Computed properties of P2TaNbO8 (I-4m2)

This crystal was modelled from B2TaNbO8 (I-4m2; itself made from BTaO4 by substitution) by replacing B by P.

How was it computed?
We optimised the atoms and lattice with plane-wave LDA in VASP, keeping the symmetry. For comparison we relaxed it with the machine-learned potential MACE-MPA-0.

Computing times, on virtual CPUs of a shared server
Method | k-points | One run
LDA (VASP) | 8×8×8 | 3.9 min on 1 CPU
MACE-MPA-0 | n/a | under 1 s on 1 CPU
One run is the wall time to compute the 12-atom cell from scratch, at fixed geometry with those k-points, plus any analysis of its bands, orbitals and charges, which differs between methods.

A machine-learned potential finds that this structure, once disturbed, distorts and gains at least 123 meV per atom. The density of states is a broadened average over interpolated bands, and can be 20% or more from the value at the Fermi level itself. The formation energy's elemental references include orthorhombic P.

Where are the atoms?
data_P2TaNbO8
_symmetry_space_group_name_H-M 'I-4m2'
_symmetry_Int_Tables_number 119
_cell_length_a 6.565
_cell_length_b 6.565
_cell_length_c 5.794
_cell_angle_alpha 90
_cell_angle_beta 90
_cell_angle_gamma 90
loop_
_atom_site_label
_atom_site_fract_x
_atom_site_fract_y
_atom_site_fract_z
P1 0 0 0.5
P2 0.5 0 0.25
O1 0 0.1763 0.3229
O2 0.3208 0 0.0768
Nb1 0 0.5 0.25
Ta1 0 0 0

What does the calculation predict?
Method | Formation energy (eV/atom) | Volume per atom (Å³) | Density of states within 0.4 eV of E_F (states/eV per atom)
LDA | −2.303 | 10.40 | 0.65
MACE-MPA-0 | −2.200 | 11.16 | n/a

It has no band gap in LDA, and the states at the Fermi level are mainly Nb d and Ta d.

What is known of its stability?
At 0 K, MACE-MPA-0 finds it unstable against strain.